Monoclinic NiGeP3 from first principles

The starting structure is a calculated one from the Alexandria database (agm005848285).

How was it computed?
Our DFT code relaxed the cell in r2SCAN, with our DFT code's soft PAW datasets, plane waves to 500 eV, Gaussian smearing of 0.1 eV. A copy was also relaxed with PBEsol (our DFT code) and the machine-learned potential PET-OMat-S.

Computing times, on virtual CPUs of a shared AMD EPYC server
Method | k-points | One run
r2SCAN (our DFT code) | 7×7×5 | 1.9 min on 1 CPU
r2SCAN (VASP) | 7×7×5 | not given
PBEsol (our DFT code) | 7×7×5 | 74 s on 1 CPU
r2SCAN+rVV10 (our DFT code) | 7×7×5 | 63 s on 1 CPU
HSE06 (our DFT code) | 7×7×5 | 1.7 min on 6 CPUs
HISS (our DFT code) | 7×7×5 | 93 s on 6 CPUs
PET-OMat-S | n/a | under 1 s on 1 CPU
PBEsol+DMFT (w2dynamics) | 8×8×6 | not given
One run is the wall time to compute the 10-atom cell from scratch, at fixed geometry with those k-points, plus any analysis of its bands, orbitals and charges, which differs between methods. DMFT's k-points and times are for primitive cells, which can have fewer atoms, and one run covers its bands and all the iterations of its loop.

The properties listed below are for a state with no moment on Ni. The formation energy's elemental references include orthorhombic P. The density of states is a broadened average over interpolated bands, and can be 20% or more from the value at the Fermi level itself.

Where are the atoms?
The crystal is monoclinic (Cc). Its primitive cell in JSON:
{"lattice_angstrom": [[2.6395, -5.3203, 0.0036], [2.6395, 5.3203, 0.0036], [-2.2929, 0.0, 5.689]], "species": ["P", "P", "P", "P", "P", "P", "Ni", "Ni", "Ge", "Ge"], "fractional": [[0.9511, 0.4757, 0.546], [0.4757, 0.9511, 0.046], [0.1632, 0.3039, 0.4042], [0.3039, 0.1632, 0.9042], [0.0295, 0.4944, 0.9174], [0.4944, 0.0295, 0.4174], [0.9064, 0.0892, 0.9985], [0.0892, 0.9064, 0.4985], [0.787, 0.6571, 0.0796], [0.6571, 0.787, 0.5796]]}

What does the calculation predict?
Formation energy (eV/atom): r2SCAN gives −0.217, PBEsol gives −0.279, PET-OMat-S gives −0.219
Volume per atom (Å³): r2SCAN gives 15.99, PBEsol gives 15.67, PET-OMat-S gives 16.29
Bulk modulus (GPa): PBEsol gives 117, PET-OMat-S gives 97
Density of states at E_F (states/eV per atom): r2SCAN gives 0.31, PBEsol gives 0.30

It has no band gap in r2SCAN. It has none in HSE06 or HISS either. Dynamical mean-field theory (PBEsol+DMFT in w2dynamics; U = 8.5 eV and J = 0.93 eV on Ni d; a static U of 2 eV on P p) describes the paramagnet at 600 K. Such results depend on U and J, and some true Mott insulators stay metals. The paramagnet is a Fermi liquid. It has a mass enhancement of 1.1 and no large unscreened d moment.

What is known of its stability?
At 0 K, PBEsol finds no imaginary vibration at the zone centre.